Relaxed structures: TiMo3S5Se3

In TiMo3S5Se3, one Mo atom in 6 (site 3 of 3) was replaced by In or Sb. All runs used one cell of 24 atoms, in which the atoms and the lattice relaxed.

TiMo3S5Se3 (started in Cm), relaxed in HSE06+D3(BJ):
24
Lattice="0.0007 6.3736 0.0002 1.1242 3.1867 -5.4463 -12.2569 -1.5947 0.3021" pbc="T T T"
Mo -1.958 4.78 -5.203
Mo -1.958 7.967 -5.203
Se -3.762 3.187 -4.588
Se -3.762 6.373 -4.588
Se -9.976 3.186 -3.955
Se -9.976 6.373 -3.955
S -0.722 3.186 -3.942
S -0.721 6.373 -3.942
S -6.858 3.186 -3.312
S -6.858 6.373 -3.312
Mo -8.514 1.592 -2.707
Mo -8.514 4.779 -2.707
Ti -2.545 3.186 -2.31
Ti -2.545 6.373 -2.31
S -4.23 1.593 -1.838
S -4.23 4.78 -1.838
Se -10.533 1.593 -1.233
S -1.195 1.593 -1.204
Se -10.533 4.779 -1.233
S -1.195 4.78 -1.204
S -7.421 1.592 -0.591
S -7.421 4.779 -0.591
Mo -9.078 -0.001 0.019
Mo -9.077 3.186 0.019

In substituting for Mo (site 3 of 3) in TiMo3S5Se3 (Cm), 1 in 6, relaxed in r2SCAN+D3(BJ):
24
Lattice="-0.0506 6.6094 -0.0038 1.1446 3.2991 -5.6171 -12.8047 -1.5563 0.3008" pbc="T T T"
Mo -2.119 4.95 -5.307
In -2.059 8.254 -5.331
Se -4.012 6.62 -4.661
Se -4.039 3.573 -4.643
Se -10.38 3.365 -4.093
Se -10.41 6.664 -4.093
S -0.797 3.333 -4.013
S -0.812 6.388 -3.999
S -7.288 3.383 -3.442
S -7.315 6.694 -3.446
Mo -8.936 1.723 -2.816
Mo -8.953 5.028 -2.815
Ti -2.632 3.369 -2.47
Ti -2.709 6.603 -2.486
S -4.394 5.007 -1.947
S -4.317 1.706 -1.845
S -1.253 4.951 -1.356
Se -10.954 1.711 -1.281
Se -10.974 5.024 -1.283
S -1.397 1.641 -1.216
S -7.865 1.739 -0.646
S -7.883 5.044 -0.639
Mo -9.499 0.076 -0.003
Mo -9.53 3.379 -0.007

In substituting for Mo (site 3 of 3) in TiMo3S5Se3 (Cm), 1 in 6, relaxed in rVV10:
24
Lattice="-0.0633 6.7169 -0.0104 1.1516 3.3562 -5.7074 -12.8755 -1.5578 0.3221" pbc="T T T"
Mo -2.149 5.039 -5.395
In -2.043 8.374 -5.416
Se -4.096 3.651 -4.702
Se -4.06 6.764 -4.749
Se -10.498 6.79 -4.153
Se -10.46 3.438 -4.15
S -0.799 3.399 -4.078
S -0.814 6.471 -4.031
S -7.318 3.462 -3.491
S -7.351 6.827 -3.499
Mo -8.982 1.771 -2.852
Mo -9.004 5.131 -2.853
Ti -2.644 3.429 -2.5
Ti -2.741 6.721 -2.525
S -4.43 5.115 -1.986
S -4.357 1.748 -1.876
S -1.245 5.018 -1.378
Se -11.038 1.755 -1.293
Se -11.063 5.123 -1.298
S -1.4 1.67 -1.235
S -7.898 1.789 -0.65
S -7.922 5.148 -0.645
Mo -9.548 0.097 0.008
Mo -9.587 3.454 0

In substituting for Mo (site 3 of 3) in TiMo3S5Se3 (Cm), 1 in 6, relaxed in r2SCAN+rVV10:
24
Lattice="-0.0508 6.6195 -0.0046 1.1456 3.3048 -5.6243 -12.8776 -1.5589 0.2887" pbc="T T T"
Mo -2.136 4.958 -5.318
In -2.075 8.264 -5.342
Se -4.06 3.581 -4.651
Se -4.03 6.631 -4.673
Se -10.437 3.371 -4.107
Se -10.466 6.675 -4.108
S -0.813 3.337 -4.024
S -0.827 6.396 -4.007
S -7.341 3.39 -3.457
S -7.368 6.705 -3.461
Mo -8.991 1.726 -2.829
Mo -9.008 5.037 -2.828
Ti -2.649 3.373 -2.476
Ti -2.726 6.614 -2.493
S -4.413 5.017 -1.954
S -4.337 1.709 -1.85
S -1.267 4.956 -1.362
Se -11.011 1.715 -1.292
Se -11.031 5.032 -1.295
S -1.412 1.643 -1.221
S -7.918 1.742 -0.656
S -7.937 5.052 -0.649
Mo -9.555 0.077 -0.012
Mo -9.586 3.385 -0.017

In substituting for Mo (site 3 of 3) in TiMo3S5Se3 (Cm), 1 in 6, relaxed in HSE06+D3(BJ):
24
Lattice="-0.0392 6.485 0.0006 1.1266 3.2352 -5.4937 -12.3787 -1.5457 0.3286" pbc="T T T"
In -1.978 8.11 -5.203
Mo -2.014 4.84 -5.139
Se -3.947 3.485 -4.54
Se -3.91 6.478 -4.54
Se -10.071 3.291 -3.986
Se -10.098 6.527 -3.986
S -0.68 3.256 -3.879
S -0.692 6.289 -3.908
S -6.983 3.302 -3.332
S -7.004 6.554 -3.335
Mo -8.631 1.676 -2.732
Mo -8.638 4.92 -2.728
Ti -2.535 3.303 -2.42
Ti -2.585 6.457 -2.429
S -4.297 4.879 -1.921
S -4.194 1.654 -1.785
S -1.151 4.874 -1.323
S -1.302 1.609 -1.168
Se -10.636 1.668 -1.233
Se -10.648 4.924 -1.236
S -7.551 1.693 -0.604
S -7.56 4.935 -0.591
Mo -9.18 0.063 0.022
Mo -9.207 3.305 0.019

Sb substituting for Mo (site 3 of 3) in TiMo3S5Se3 (Cm), 1 in 6, relaxed in r2SCAN+D3(BJ):
24
Lattice="0 6.6754 -0.0001 1.1495 3.3378 -5.6014 -12.7526 -1.669 0.2662" pbc="T T T"
Mo -2.074 5.007 -5.34
Sb -2.07 8.344 -5.289
Se -3.955 3.481 -4.678
Se -3.955 6.533 -4.678
Se -10.316 3.339 -4.087
Se -10.321 6.673 -4.083
S -0.772 3.478 -4.017
S -0.773 6.536 -4.017
S -7.228 3.335 -3.447
S -7.231 6.677 -3.448
Mo -8.882 1.669 -2.822
Mo -8.876 5.006 -2.819
Ti -2.621 3.354 -2.48
Ti -2.621 6.66 -2.479
S -4.331 5.007 -1.986
S -4.286 1.669 -1.886
Se -10.892 1.666 -1.283
S -1.356 1.669 -1.258
Se -10.889 5.008 -1.283
S -1.274 5.007 -1.3
S -7.807 1.67 -0.656
S -7.802 5.005 -0.649
Mo -9.449 0 -0.018
Mo -9.455 3.337 -0.018

Sb substituting for Mo (site 3 of 3) in TiMo3S5Se3 (Cm), 1 in 6, relaxed in rVV10:
24
Lattice="0.0001 6.7725 -0.0002 1.1704 3.3864 -5.7135 -12.8243 -1.6934 0.3043" pbc="T T T"
Mo -2.061 5.08 -5.434
Sb -2.063 8.465 -5.417
Se -3.995 3.547 -4.749
Se -3.996 6.612 -4.748
Se -10.384 3.389 -4.146
S -0.757 3.539 -4.064
S -0.757 6.62 -4.063
Se -10.391 6.769 -4.141
S -7.25 3.382 -3.495
S -7.254 6.776 -3.498
Mo -8.924 1.693 -2.854
Mo -8.914 5.078 -2.85
Ti -2.621 3.413 -2.517
Ti -2.621 6.748 -2.517
S -4.363 5.08 -2.054
S -4.305 1.694 -1.907
Se -10.971 1.688 -1.284
S -1.346 1.694 -1.27
Se -10.965 5.083 -1.284
S -1.238 5.08 -1.346
S -7.84 1.695 -0.651
S -7.83 5.076 -0.64
Mo -9.497 0 0.008
Mo -9.506 3.385 0.006

Sb substituting for Mo (site 3 of 3) in TiMo3S5Se3 (Cm), 1 in 6, relaxed in r2SCAN+rVV10:
24
Lattice="0.0001 6.684 0.0001 1.1512 3.342 -5.6103 -12.8316 -1.6713 0.2541" pbc="T T T"
Mo -2.091 5.013 -5.351
Sb -2.085 8.355 -5.301
Se -3.975 3.486 -4.688
Se -3.976 6.54 -4.688
Se -10.377 3.343 -4.103
Se -10.38 6.682 -4.1
S -0.788 3.482 -4.026
S -0.789 6.544 -4.025
S -7.285 3.339 -3.463
S -7.288 6.686 -3.464
Mo -8.941 1.671 -2.837
Mo -8.935 5.012 -2.834
Ti -2.64 3.359 -2.485
Ti -2.64 6.667 -2.485
S -4.351 5.013 -1.992
S -4.307 1.671 -1.89
Se -10.953 1.668 -1.295
S -1.373 1.671 -1.261
Se -10.95 5.015 -1.295
S -1.288 5.013 -1.306
S -7.865 1.672 -0.667
S -7.86 5.011 -0.66
Mo -9.51 0 -0.028
Mo -9.515 3.341 -0.029

Sb substituting for Mo (site 3 of 3) in TiMo3S5Se3 (Cm), 1 in 6, relaxed in HSE06+D3(BJ):
24
Lattice="0.0001 6.5523 -0.0005 1.122 3.2766 -5.4856 -12.3082 -1.6384 0.2891" pbc="T T T"
Mo -1.993 4.915 -5.21
Sb -1.977 8.191 -5.152
Se -3.856 3.407 -4.582
Se -3.857 6.421 -4.582
Se -10.003 3.278 -3.993
Se -10.009 6.55 -3.987
S -0.672 3.408 -3.92
S -0.673 6.421 -3.92
S -6.916 3.273 -3.352
S -6.919 6.555 -3.353
Mo -8.567 1.639 -2.748
Mo -8.559 4.913 -2.745
Ti -2.525 3.295 -2.429
Ti -2.525 6.534 -2.429
S -4.227 4.915 -1.929
S -4.177 1.638 -1.843
Se -10.565 1.635 -1.244
S -1.265 1.638 -1.223
Se -10.562 4.916 -1.244
S -1.184 4.914 -1.241
S -7.482 1.64 -0.622
S -7.475 4.912 -0.613
Mo -9.118 0 -0.001
Mo -9.126 3.275 -0.001
